Relaxed structures: Sc3RhNi2Ge3

In Sc3RhNi2Ge3, a fraction x of the Ge atoms was replaced by Si. Every composition used one cell of 9 atoms with 3 of these sites, and the atoms and the lattice relaxed.

Sc3RhNi2SiGe2 (Amm2), relaxed in PBEsol (VASP):
{"group": "Amm2", "cell": {"a": 3.803, "b": 11.029, "c": 6.494}, "sites": [["Ge", "4e", 0.5, 0.17, 0.0703], ["Ni", "4e", 0.5, 0.1169, 0.6975], ["Rh", "2b", 0.5, 0, 0.3436], ["Sc", "2a", 0, 0, 0.0001], ["Sc", "4d", 0, 0.2089, 0.3607], ["Si", "2a", 0, 0, 0.587]]}

Sc3RhNi2Si2Ge (Pm), relaxed in PBEsol (VASP):
{"group": "Pm", "cell": {"a": 6.335, "b": 3.824, "c": 6.337, "beta": 118.91}, "sites": [["Ge", "1b", 0.7593, 0.5, 0.0993], ["Ni", "1b", 0.1875, 0.5, 0.4283], ["Ni", "1b", 0.4105, 0.5, 0.1782], ["Rh", "1b", 0.6623, 0.5, 0.6546], ["Sc", "1a", 0.4278, 0, 0.8505], ["Sc", "1a", 0.8545, 0, 0.4326], ["Sc", "1a", 0.9988, 0, 0.9963], ["Si", "1a", 0.4138, 0, 0.4131], ["Si", "1b", 0.0978, 0.5, 0.7592]]}

Sc3RhNi2Si3 (Amm2), relaxed in PBEsol (VASP):
{"group": "Amm2", "cell": {"a": 3.849, "b": 10.793, "c": 6.385}, "sites": [["Ni", "4e", 0.5, 0.1197, 0.7003], ["Rh", "2b", 0.5, 0, 0.3396], ["Sc", "2a", 0, 0, 0.0045], ["Sc", "4d", 0, 0.2132, 0.3567], ["Si", "2a", 0, 0, 0.5861], ["Si", "4e", 0.5, 0.1693, 0.0719]]}
